Relaxed structures: NaCrO2

Biaxial strain was applied to NaCrO2 in the (001) plane. Positive strain is tensile. Indices refer to the conventional cell of the ordered crystal (C2/m). The atoms and the rest of the lattice relaxed, so that the only stress is the imposed one.

NaCrO2 (C2/m), +1.5% biaxial strain in the (001) plane, spin-polarized, relaxed in PBEsol (VASP):
{"group": "C2/m", "cell": {"a": 5.121, "b": 3.025, "c": 5.552, "beta": 108.38}, "sites": [["Cr", "2a", 0, 0, 0], ["Na", "2d", 0, 0.5, 0.5], ["O", "4i", 0.2306, 0.5, 0.1968]]}

NaCrO2 (C2/m), +3% biaxial strain in the (001) plane, spin-polarized, relaxed in PBEsol (VASP):
{"group": "C2/m", "cell": {"a": 5.197, "b": 3.07, "c": 5.512, "beta": 108.69}, "sites": [["Cr", "2a", 0, 0, 0], ["Na", "2d", 0, 0.5, 0.5], ["O", "4i", 0.2302, 0.5, 0.195]]}

NaCrO2 (C2/m), +3% biaxial strain in the (001) plane, other dimensions held, spin-polarized, relaxed in PBEsol (VASP):
{"group": "C2/m", "cell": {"a": 5.197, "b": 3.07, "c": 5.609, "beta": 108.57}, "sites": [["Cr", "2a", 0, 0, 0], ["Na", "2d", 0, 0.5, 0.5], ["O", "4i", 0.23, 0.5, 0.1932]]}
